Crystal record: Nb2Ru4CuAl3 (Amm2)

This crystal was built from Nb2Ru4CoAl3 (Amm2; itself made from RuAl by substitution) by replacing Co by Cu.

Method
Structure relaxed by PBEsol in the program GPAW. Relaxed separately: the machine-learned potential MACE-MPA-0.

Computing times, on virtual CPUs of a shared server
Method | k-points | One run
PBEsol (GPAW) | 11×8×8 | 8.6 min on 8 CPUs
MACE-MPA-0 | n/a | under 1 s on 1 CPU
One run is the wall time to compute the 10-atom cell from scratch, at fixed geometry with those k-points, plus any analysis of its bands, orbitals and charges, which differs between methods.

The density of states is a broadened average over interpolated bands, and can be 20% or more from the value at the Fermi level itself.

Properties
Property | Method and value
Formation energy (eV/atom) | PBEsol gives −0.421, MACE-MPA-0 gives −0.447
Volume per atom (Å³) | PBEsol gives 14.15, MACE-MPA-0 gives 14.59
Density of states at E_F (states/eV per atom) | PBEsol gives 0.54

It has no band gap in PBEsol, and the states at the Fermi level are mainly Ru d and Nb d.

Stability
At 0 K, MACE-MPA-0 finds it unstable against strain.

Structure
data_Nb2Ru4CuAl3
_symmetry_space_group_name_H-M 'Amm2'
_symmetry_Int_Tables_number 38
_cell_length_a 3.074
_cell_length_b 4.259
_cell_length_c 21.619
_cell_angle_alpha 90
_cell_angle_beta 90
_cell_angle_gamma 90
loop_
_atom_site_label
_atom_site_fract_x
_atom_site_fract_y
_atom_site_fract_z
Al1 0 0 0.0053
Al2 0 0 0.1962
Al3 0 0 0.5996
Cu1 0.5 0 0.6934
Nb1 0 0 0.4058
Nb2 0 0 0.7975
Ru1 0.5 0 0.9016
Ru2 0.5 0 0.2981
Ru3 0.5 0 0.1009
Ru4 0.5 0 0.5016